Magnetic moments of K2Mn8O17 (C2/m)

The starting structure is that of K2Ti8O17 (C2/m), with Ti replaced by Mn.

Method
VASP relaxed the atoms and the lattice in PBE+U, with PBE PAW potentials (O, K_sv, Mn_pv), a 520 eV cutoff, Gaussian smearing of 0.05 eV, U = 3.9 eV on Mn d and 6×6×2 k-points along the computed cell's own vectors. r2SCAN was run once at that geometry, with no U, from the same starting spins. The spins are collinear and spin–orbit coupling is left out, so no moment has an orbital part. An atom's moment is the part within a sphere round it, so the atoms' moments needn't add up to the cell's. In a test, such moments on V to Ni lay typically 0.2 to 0.4 μB from measured ordered moments. In a test, a search of spin orders like the one below ended with antiparallel spins for three in four known antiferromagnets, and with parallel ones for seven in eight ferromagnets.

Computing times, on virtual CPUs of a shared server
Method | k-points | Work | Runs | Total CPU time
PBE+U (VASP) | 6×6×2 | 1 cell of 27 atoms, relaxed | 5 | 7.1 h
r2SCAN (VASP) | 6×6×2 | 1 cell of 27 atoms, fixed geometry | 1 | 2.5 h
A total includes any relaxation, mostly from another method's geometry, and further runs for band edges, spin states, other properties or references, whose cells and meshes can differ.

In a metal, r2SCAN tends to overstate moments. The PBE+U formation energy is against the pure elements, each relaxed by the same method but with no U on Mn. It includes the fitted corrections of Wang et al. (2021) that the Materials Project uses: −0.687 eV for each O and −1.668 eV for each Mn. In a test on known compounds, such values lay typically 0.05 eV per atom from measured enthalpies, and over 0.18 in one case of ten. It doesn't show whether the crystal is stable against other compounds.

Results
Property | Method and value
Net spin moment of the 27-atom cell | PBE+U gives 24.00 μB, r2SCAN gives 24.00 μB
Formation energy | PBE+U gives −1.765 eV/atom
Volume | PBE+U gives 12.85 Å³ per atom

In PBE+U the state given has parallel spins, and no gap or one of under 0.1 eV. Its spins started with sizes of 5 μB on Mn. The crystal was first relaxed from a start with parallel spins, and two other patterns of signs were then tried at that geometry. The first state is the one given. The nearest other had antiparallel spins that cancel, and lay 25 meV per atom of Mn above it. An order that wasn't tried may lie lower. The relaxation kept the symmetry of the atoms and their starting spins. Any distortions of under 0.02 Å were then averaged out.

Structure
The crystal is monoclinic (C2/m). Its 27-atom cell in fractional coordinates:
a, b, c = 3.865, 7.979, 11.675 Å; α, β, γ = 96.61°, 90°, 104.02°
O 0.9305 0.861 0.7867
O 0.8911 0.7821 0.5465
O 0.8515 0.7029 0.299
O 0.8415 0.683 0.0796
O 0.3538 0.7075 0.9235
O 0.3099 0.6199 0.6839
O 0.2725 0.5451 0.434
O 0.2297 0.4594 0.1775
O 0.7703 0.5406 0.8225
O 0.7275 0.4549 0.566
O 0.6901 0.3801 0.3161
O 0.6462 0.2925 0.0765
O 0.1585 0.317 0.9204
O 0.1485 0.2971 0.701
O 0.1089 0.2179 0.4535
O 0.0695 0.139 0.2133
O 0 0 0
K 0.4497 0.8994 0.206
K 0.5503 0.1006 0.794
Mn 0.884 0.7681 0.9325
Mn 0.8379 0.6759 0.6786
Mn 0.8005 0.6011 0.4303
Mn 0.7574 0.5147 0.174
Mn 0.2426 0.4853 0.826
Mn 0.1995 0.3989 0.5697
Mn 0.1621 0.3241 0.3214
Mn 0.116 0.2319 0.0675

Spin moments in μB, in the same order of atoms:
PBE+U: −0.11 −0.10 −0.09 −0.15 −0.21 −0.13 −0.11 −0.18 −0.18 −0.11 −0.13 −0.21 −0.15 −0.09 −0.10 −0.11 −0.17 0.00 0.00 3.37 3.19 3.18 3.29 3.29 3.18 3.19 3.37
r2SCAN: 0.04 0.06 0.05 0.10 −0.04 −0.04 −0.03 −0.08 −0.08 −0.03 −0.04 −0.04 0.10 0.05 0.06 0.04 0.04 0.00 0.00 3.01 2.86 2.86 2.87 2.87 2.86 2.86 3.01